Monoclinic CsInV2O7 from first principles

The starting structure is that of KCrV2O7 (P2/c), with K replaced by Cs, and Cr replaced by In.

Method
VASP relaxed the atoms and the lattice in PBE+U, with PBE PAW potentials (O, V_pv, In_d, Cs_sv), a 520 eV cutoff, Gaussian smearing of 0.05 eV, U = 3.25 eV on V d and 3×4×3 k-points along the computed cell's own vectors. r2SCAN was run once at that geometry, with no U, from the same starting spins. The spins are collinear and spin–orbit coupling is left out, so no moment has an orbital part. An atom's moment is the part within a sphere round it, so the atoms' moments needn't add up to the cell's.

Computing times, on virtual CPUs of a shared Intel Xeon server
Method | k-points | Work | Runs | Total CPU time
PBE+U (VASP) | 3×4×3 | 1 cell of 22 atoms, relaxed | 4 | 1.9 h
r2SCAN (VASP) | 3×4×3 | 1 cell of 22 atoms, fixed geometry | 1 | 56 min
A total includes any relaxation, mostly from another method's geometry, and further runs for band edges, spin states, other properties or references, whose cells and meshes can differ.

The PBE+U formation energy is against the pure elements, each relaxed by the same method but with no U on V. It includes the fitted corrections of Wang et al. (2021) that the Materials Project uses: −0.687 eV for each O and −1.700 eV for each V. In a test on known compounds, such values lay typically 0.05 eV per atom from measured enthalpies, and over 0.18 in one case of ten. It doesn't show whether the crystal is stable against other compounds.

Results
Net spin moment of the 22-atom cell: PBE+U gives 0.00 μB, r2SCAN gives 0.00 μB
Formation energy: PBE+U gives −2.266 eV/atom
Volume: PBE+U gives 15.12 Å³ per atom

In PBE+U the state given has no atom with a moment of 0.1 μB or more, and a gap at the computed k-points. Its spins started with sizes of 3 μB on V. The crystal was first relaxed from a start with parallel spins, and two other patterns of signs were then tried at that geometry. Both ended with much the same moments as the first. An order that wasn't tried may lie lower. The relaxation kept the symmetry of the atoms and their starting spins. Any distortions of under 0.02 Å were then averaged out.

Structure
The crystal is monoclinic (P2/c). Its 22-atom cell in extended XYZ format, in Å:
22
Lattice="8.9385 0 0.1206 0 5.2865 0 -1.4146 0 7.0183" pbc="T T T"
O 7.06 3.672 0.358
O 1.712 4.604 6.161
O 0.843 4.546 0.785
O 5.105 4.604 4.487
O 5.812 0.683 0.978
O 6.352 1.615 3.867
O 6.681 0.74 6.354
O 7.388 4.546 2.844
O -1.061 3.906 5.264
O -0.354 1.38 1.755
O 1.172 3.672 3.272
O 0.464 1.615 6.781
O 2.419 0.683 2.652
O 0.136 0.74 4.294
V 7.297 5.267 1.012
V 0.227 0.019 6.127
V 6.59 0.019 4.521
V 0.934 5.267 2.617
In -0.707 2.643 3.509
In 0 2.643 0
Cs 4.116 3.319 1.815
Cs 3.408 1.967 5.324

Spin moments in μB, in the same order of atoms:
PBE+U: 0.00 0.00 0.00 0.00 0.00 0.00 0.00 0.00 0.00 0.00 0.00 0.00 0.00 0.00 0.00 0.00 0.00 0.00 0.00 0.00 0.00 0.00
r2SCAN: 0.00 0.00 0.00 0.00 0.00 0.00 0.00 0.00 0.00 0.00 0.00 0.00 0.00 0.00 0.00 0.00 0.00 0.00 0.00 0.00 0.00 0.00